Relaxed structures: CsPbI3

The crystal structure of CsPbI3 was changed from Pm-3m to Amm2 or Pnma. The composition was held, and the atoms and the lattice relaxed within each structure's symmetry.

CsPbI3 (Amm2), unstable to distortion according to a learned potential, relaxed in PBEsol (Quantum ESPRESSO):
{"group": "Amm2", "cell": {"a": 6.369, "b": 12.148, "c": 12.151}, "sites": [["Cs", "2b", 0.5, 0, 0.0014], ["Cs", "2b", 0.5, 0, 0.4911], ["I", "2a", 0, 0, 0.3106], ["I", "2a", 0, 0, 0.6708], ["I", "4d", 0, 0.1802, 0.9926], ["I", "4e", 0.5, 0.2481, 0.2417], ["Pb", "4d", 0, 0.2492, 0.7427]]}

CsPbI3 (Pnma), relaxed in PBEsol (Quantum ESPRESSO):
{"group": "Pnma", "cell": {"a": 10.408, "b": 4.758, "c": 17.63}, "sites": [["Cs", "4c", 0.0795, 0.75, 0.3278], ["I", "4c", 0.0321, 0.25, 0.8874], ["I", "4c", 0.1601, 0.25, 0.4984], ["I", "4c", 0.2025, 0.75, 0.7154], ["Pb", "4c", 0.1613, 0.25, 0.0605]]}
